Relaxed structures: SnSi11

One point defect at a time was put into SnSi11: Sn-on-Si antisite (site 7 of 11); Si vacancy (site 9 of 11); Si vacancy (site 11 of 11). The perfect cell has 36 atoms. Its lattice was held, and the atoms relaxed.

SnSi11 (Cm), relaxed in r2SCAN (VASP):
{"group": "Cm", "cell": {"a": 10.82, "b": 3.895, "c": 13.071, "beta": 90.13}, "sites": [["Si", "2a", 0.0289, 0, 0.5953], ["Si", "2a", 0.0294, 0, 0.902], ["Si", "2a", 0.07, 0.5, 0.3582], ["Si", "2a", 0.2422, 0, 0.9354], ["Si", "2a", 0.2428, 0, 0.5607], ["Si", "2a", 0.2572, 0.5, 0.4554], ["Si", "2a", 0.2598, 0.5, 0.0391], ["Si", "2a", 0.4297, 0, 0.8388], ["Si", "2a", 0.4299, 0, 0.6587], ["Si", "2a", 0.4666, 0.5, 0.0756], ["Si", "2a", 0.4704, 0.5, 0.4197], ["Sn", "2a", 0.0731, 0.5, 0.1611]]}

SnSi11 (Cm), relaxed in PBE (GPAW):
{"group": "Cm", "cell": {"a": 10.875, "b": 3.924, "c": 13.166, "beta": 90.11}, "sites": [["Si", "2a", 0.0288, 0, 0.5953], ["Si", "2a", 0.0294, 0, 0.9017], ["Si", "2a", 0.07, 0.5, 0.3586], ["Si", "2a", 0.2424, 0, 0.9355], ["Si", "2a", 0.243, 0, 0.5606], ["Si", "2a", 0.2571, 0.5, 0.4558], ["Si", "2a", 0.2594, 0.5, 0.0388], ["Si", "2a", 0.4298, 0, 0.8388], ["Si", "2a", 0.43, 0, 0.6587], ["Si", "2a", 0.4668, 0.5, 0.075], ["Si", "2a", 0.4706, 0.5, 0.4201], ["Sn", "2a", 0.0727, 0.5, 0.1611]]}

A neutral Sn-on-Si antisite (site 7 of 11) in SnSi11 (Cm), 36-atom cell, relaxed in r2SCAN (VASP):
36
Lattice="-5.4102 -5.8421 0.0063 -5.4102 5.8421 0.0063 0.0148 0 -13.0713" pbc="T T T"
Si -8.052 -1.979 -12.261
Si -2.5 0 -12.323
Si -8.052 1.979 -12.261
Si -5.776 -2.068 -11.848
Si -0.244 0 -11.822
Si -5.776 2.068 -11.848
Si -4.635 -3.913 -10.965
Si -4.635 3.913 -10.965
Sn -4.627 0 -10.914
Si -4.643 -3.89 -8.605
Si -4.643 3.89 -8.605
Si -4.653 0 -8.407
Si -0.305 0 -7.783
Si -5.724 -1.972 -7.72
Si -5.724 1.972 -7.72
Si -8.038 -1.954 -7.303
Si -8.038 1.954 -7.303
Si -2.603 0 -7.248
Si -2.775 -1.958 -5.908
Si -8.186 0 -5.94
Si -2.775 1.958 -5.908
Si -10.489 0 -5.479
Si -5.081 -1.96 -5.44
Si -5.081 1.96 -5.44
Si -6.154 -3.904 -4.668
Si -6.167 0 -4.671
Si -6.154 3.904 -4.668
Sn -6.185 -3.901 -2.121
Sn -6.217 0 -2.105
Sn -6.185 3.901 -2.121
Si -5.055 -1.949 -1.017
Si -10.431 0 -1.008
Si -5.055 1.949 -1.017
Si -2.817 -1.939 -0.572
Si -2.817 1.939 -0.572
Si -8.212 0 -0.508

A neutral Sn-on-Si antisite (site 7 of 11) in SnSi11 (Cm), 36-atom cell, relaxed in PBE (GPAW):
36
Lattice="-5.4377 -5.8864 0.0053 -5.4377 5.8864 0.0053 0.0125 0 -13.1659" pbc="T T T"
Si -8.099 -1.995 -12.354
Si -2.514 0 -12.414
Si -8.099 1.995 -12.354
Si -5.809 -2.086 -11.934
Si -0.245 0 -11.902
Si -5.809 2.086 -11.934
Si -4.662 -3.942 -11.044
Sn -4.655 0 -10.994
Si -4.662 3.942 -11.044
Si -4.669 -3.919 -8.667
Si -4.669 3.919 -8.667
Si -4.679 0 -8.464
Si -5.754 -1.987 -7.775
Si -0.305 0 -7.841
Si -5.754 1.987 -7.775
Si -8.082 -1.969 -7.354
Si -8.082 1.969 -7.354
Si -2.617 0 -7.298
Si -2.789 -1.973 -5.956
Si -8.227 0 -5.991
Si -2.789 1.973 -5.956
Si -5.109 -1.975 -5.484
Si -10.545 0 -5.526
Si -5.109 1.975 -5.484
Si -6.186 -3.934 -4.707
Si -6.199 0 -4.711
Si -6.186 3.934 -4.707
Sn -6.212 -3.931 -2.138
Sn -6.246 0 -2.122
Sn -6.212 3.931 -2.138
Si -5.082 -1.963 -1.021
Si -10.487 0 -1.01
Si -5.082 1.963 -1.021
Si -2.827 -1.953 -0.573
Si -2.827 1.953 -0.573
Si -8.251 0 -0.508

A neutral Si vacancy (site 9 of 11) in SnSi11 (Cm), 36-atom cell, relaxed in r2SCAN (VASP):
35
Lattice="-5.4102 -5.8421 0.0063 -5.4102 5.8421 0.0063 0.0148 0 -13.0713" pbc="T T T"
Si -7.974 -1.944 -12.222
Si -2.576 0 -12.211
Si -7.974 1.944 -12.222
Si -5.675 -1.932 -11.776
Si -0.274 0 -11.781
Si -5.675 1.932 -11.776
Si -4.593 -3.889 -10.97
Si -4.593 3.889 -10.97
Si -4.579 0 -10.907
Si -4.541 -3.771 -8.66
Si -4.541 3.771 -8.66
Si -4.464 0 -8.539
Si -5.684 -1.944 -7.765
Si -5.684 1.944 -7.765
Si -8.021 -1.98 -7.372
Si -8.021 1.98 -7.372
Si -2.48 0 -7.026
Si -8.399 0 -6.098
Si -2.87 -2.013 -5.843
Si -0.047 0 -5.818
Si -2.87 2.013 -5.843
Si -5.185 -1.955 -5.456
Si -5.185 1.955 -5.456
Si -6.237 -3.902 -4.663
Si -6.337 0 -4.714
Si -6.237 3.902 -4.663
Sn -6.155 -3.904 -2.088
Sn -6.184 0 -2.13
Sn -6.155 3.904 -2.088
Si -5.015 -1.934 -0.986
Si -10.414 0 -0.957
Si -5.015 1.934 -0.986
Si -2.775 -1.94 -0.503
Si -8.175 0 -0.501
Si -2.775 1.94 -0.503

A neutral Si vacancy (site 9 of 11) in SnSi11 (Cm), 36-atom cell, relaxed in PBE (GPAW):
35
Lattice="-5.4377 -5.8864 0.0053 -5.4377 5.8864 0.0053 0.0125 0 -13.1659" pbc="T T T"
Si -8.022 -1.96 -12.296
Si -2.592 0 -12.301
Si -8.022 1.96 -12.296
Si -0.276 0 -11.852
Si -5.706 -1.955 -11.835
Si -5.706 1.955 -11.835
Si -4.622 -3.925 -11.015
Si -4.605 0 -10.979
Si -4.622 3.925 -11.015
Si -4.599 -3.891 -8.668
Si -4.599 3.891 -8.668
Si -4.496 0 -8.595
Si -5.697 -1.974 -7.833
Si -5.697 1.974 -7.833
Si -8.047 -1.995 -7.427
Si -8.047 1.995 -7.427
Si -2.509 0 -7.091
Si -8.422 0 -6.154
Si -0.046 0 -5.982
Si -2.886 -2.032 -5.901
Si -2.886 2.032 -5.901
Si -5.213 -1.972 -5.504
Si -5.213 1.972 -5.504
Si -6.365 0 -4.762
Si -6.259 -3.954 -4.741
Si -6.259 3.954 -4.741
Sn -6.216 0 -2.153
Sn -6.193 -3.94 -2.134
Sn -6.193 3.94 -2.134
Si -5.046 -1.957 -0.966
Si -5.046 1.957 -0.966
Si -10.468 0 -0.945
Si -2.783 -1.959 -0.509
Si -8.21 0 -0.498
Si -2.783 1.959 -0.509

A neutral Si vacancy (site 11 of 11) in SnSi11 (Cm), 36-atom cell, relaxed in r2SCAN (VASP):
35
Lattice="-5.4102 -5.8421 0.0063 -5.4102 5.8421 0.0063 0.0148 0 -13.0713" pbc="T T T"
Si -2.41 0 -12.37
Si -7.917 -2.017 -12.238
Si -7.917 2.017 -12.238
Si -10.762 0 -11.979
Si -5.599 -1.966 -11.886
Si -5.599 1.966 -11.886
Si -4.504 0 -11.066
Si -4.521 -3.857 -10.978
Si -4.521 3.857 -10.978
Si -4.658 0 -8.697
Si -4.655 -3.885 -8.642
Si -4.655 3.885 -8.642
Si -0.337 0 -7.884
Si -5.735 -1.937 -7.829
Si -5.735 1.937 -7.829
Si -8.046 -1.948 -7.364
Si -2.649 0 -7.401
Si -8.046 1.948 -7.364
Si -2.803 -1.936 -6.009
Si -8.207 0 -6.001
Si -2.803 1.936 -6.009
Si -10.523 0 -5.595
Si -5.112 -1.937 -5.519
Si -5.112 1.937 -5.519
Si -6.184 -3.909 -4.752
Si -6.184 3.909 -4.752
Si -6.214 0 -4.688
Sn -6.107 -4.284 -2.183
Sn -6.107 4.284 -2.183
Sn -6.435 0 -2.075
Si -5.039 -2.075 -1.114
Si -5.039 2.075 -1.114
Si -2.76 -1.926 -0.646
Si -2.76 1.926 -0.646
Si -8.525 0 -0.271

A neutral Si vacancy (site 11 of 11) in SnSi11 (Cm), 36-atom cell, relaxed in PBE (GPAW):
35
Lattice="-5.4377 -5.8864 0.0053 -5.4377 5.8864 0.0053 0.0125 0 -13.1659" pbc="T T T"
Si -2.434 0 -12.464
Si -7.969 -2.031 -12.337
Si -7.969 2.031 -12.337
Si -10.828 0 -12.077
Si -5.634 -1.979 -11.97
Si -5.634 1.979 -11.97
Si -4.554 -3.888 -11.061
Si -4.531 0 -11.147
Si -4.554 3.888 -11.061
Si -4.679 0 -8.76
Si -4.675 -3.915 -8.705
Si -4.675 3.915 -8.705
Si -5.757 -1.952 -7.885
Si -0.333 0 -7.937
Si -5.757 1.952 -7.885
Si -2.661 0 -7.451
Si -8.084 -1.964 -7.416
Si -8.084 1.964 -7.416
Si -2.811 -1.951 -6.057
Si -8.242 0 -6.051
Si -2.811 1.951 -6.057
Si -5.135 -1.953 -5.562
Si -10.572 0 -5.637
Si -5.135 1.953 -5.562
Si -6.21 -3.94 -4.786
Si -6.21 3.94 -4.786
Si -6.241 0 -4.726
Sn -6.127 -4.318 -2.19
Sn -6.127 4.318 -2.19
Sn -6.483 0 -2.089
Si -5.073 -2.087 -1.116
Si -5.073 2.087 -1.116
Si -2.777 -1.94 -0.65
Si -2.777 1.94 -0.65
Si -8.594 0 -0.282
